Trigonal LaLuO2S from first principles

The starting structure is that of La2O3 (P-3m1), with 1/2 of the La replaced by Lu and 1/3 of the O replaced by S in one ordered arrangement.

Structure relaxed by PBE in the program VASP. Also run on that structure: the hybrid PBE0@PBE (GPAW). Relaxed separately: the machine-learned potential SevenNet-l3i5.

Computing times, on virtual CPUs of a shared server
Method | k-points | One run
PBE (VASP) | 7×7×3 | not given
PBE0@PBE (GPAW) | 4×4×2 | 6.1 min on 2 CPUs
G0W0@PBE (ABINIT) | 3×3×2 | not given
SevenNet-l3i5 | n/a | under 1 s on 1 CPU
One run is the wall time to compute the 5-atom cell from scratch, at fixed geometry with those k-points, plus any analysis of its bands, orbitals and charges, which differs between methods.

The formation energy's elemental references include the S8 molecule. PBE (VASP): With the Lu_3 pseudopotential, Lu's bonds to O and F come out up to about 1% shorter than in all-electron runs with the same functional, and volumes up to 4% smaller.

Property | Method and value
Band gap (eV) | PBE gives 2.61, PBE0@PBE gives 4.73
Formation energy (eV/atom) | PBE gives −2.778, SevenNet-l3i5 gives −2.785
Volume per atom (Å³) | PBE gives 21.93, SevenNet-l3i5 gives 21.56
Bulk modulus (GPa) | PBE gives 39, SevenNet-l3i5 gives 44
Harmonic-mean electron mass (m_e) | PBE gives 0.531
Mean electronic permittivity | PBE gives 4.17
Shear modulus (GPa) | PBE gives 16, SevenNet-l3i5 gives 19
Debye temperature from elasticity (K) | PBE gives 200, SevenNet-l3i5 gives 215
Highest TO phonon at Γ (cm⁻¹) | PBE gives 673, SevenNet-l3i5 gives 678

In PBE the gap is indirect; the valence edge is mainly O p.

At 0 K, PBE finds no imaginary vibration at the zone centre.

data_LaLuO2S
_symmetry_space_group_name_H-M 'P3m1'
_symmetry_Int_Tables_number 156
_cell_length_a 3.964
_cell_length_b 3.964
_cell_length_c 8.058
_cell_angle_alpha 90
_cell_angle_beta 90
_cell_angle_gamma 120
loop_
_atom_site_label
_atom_site_fract_x
_atom_site_fract_y
_atom_site_fract_z
O1 0.6667 0.3333 0.3619
O2 0 0 0.1087
S1 0.3333 0.6667 0.7443
La1 0.3333 0.6667 0.179
Lu1 0.6667 0.3333 0.6062

La has 6 O at 2.36 to 2.72 Å; Lu has 1 O at 1.97 and 3 S at 2.55 Å.